Computed properties of CrGa2Te4 (P-3m1)

This crystal was modelled from CrGa2S4 (P-3m1) by replacing S by Te.

Method
Structure relaxed by r2SCAN+rVV10 in our DFT code. Also run on that structure: the hybrid HSE06 (our DFT code). Relaxed separately: rVV10 (our DFT code).

Computing times, on virtual CPUs of a shared AMD EPYC server
Method | k-points | One run
r2SCAN+rVV10 (our DFT code) | 10×10×3 | 52 s on 2 CPUs
r2SCAN+rVV10 (VASP) | 10×10×3 | not given
rVV10 (our DFT code) | 10×10×3 | 74 s on 1 CPU
r2SCAN+rVV10+SOC (VASP) | 10×10×3 | not given
TM (VASP) | 10×10×3 | not given
r2SCAN (VASP) | 10×10×3 | not given
HSE06 (our DFT code) | 8×8×3 | 52 s on 12 CPUs
HSE06 (VASP) | 6×6×2 | not given
PBEsol+DMFT (w2dynamics) | 10×10×2 | not given
One run is the wall time to compute the 7-atom cell from scratch, at fixed geometry with those k-points, plus any analysis of its bands, orbitals and charges, which differs between methods. DMFT's k-points and times are for primitive cells, which can have fewer atoms, and one run covers its bands and all the iterations of its loop.

HSE06 tends to make a metal's bands too wide and its moments too large, so a GGA is often nearer to measurement. The density of states is a broadened average over interpolated bands, and can be 20% or more from the value at the Fermi level itself. Bulk CrGa2Te4 was computed with parallel spins. At its relaxed geometry under rVV10, the lower of two antiparallel starts ends within 15 meV per magnetic atom, so the true order is left open.

Structure
data_CrGa2Te4
_symmetry_space_group_name_H-M 'P-3m1'
_symmetry_Int_Tables_number 164
_cell_length_a 4.145
_cell_length_b 4.145
_cell_length_c 13.874
_cell_angle_alpha 90
_cell_angle_beta 90
_cell_angle_gamma 120
loop_
_atom_site_label
_atom_site_fract_x
_atom_site_fract_y
_atom_site_fract_z
Te1 0.3333 0.6667 0.1031
Te2 0.6667 0.3333 0.3781
Cr1 0 0 0
Ga1 0.3333 0.6667 0.291

Properties
Property | r2SCAN+rVV10 | HSE06 | rVV10
Formation energy (eV/atom) | −0.374 | n/a | −0.207
Spin moment per atom (μB) | 0.54 | 0.55 | 0.50
Volume per atom (Å³) | 29.50 | n/a | 30.56
Bulk modulus (GPa) | n/a | n/a | 34
Density of states at E_F (states/eV per atom) | 0.34 | 0.24 | 0.41
Shear modulus (GPa) | n/a | n/a | 14
Highest phonon at Γ (cm⁻¹) | 229 | n/a | 208

It has no band gap in r2SCAN+rVV10, and the states at the Fermi level are mainly Te p and Cr d. It has none in HSE06 either. Dynamical mean-field theory (PBEsol+DMFT in w2dynamics; U = 5.7 eV and J = 0.7 eV on Cr d; a static U of 2 eV on Te p) describes the paramagnet at 600 K. Such results depend on U and J, and some true Mott insulators stay metals. The paramagnet is a bad metal, in which d electrons of Cr scatter too strongly to form quasiparticles, so it has no mass enhancement. It has unscreened d moments of up to 4.1 μB.

Stability
At 0 K, r2SCAN+rVV10 finds no imaginary vibration at the zone centre.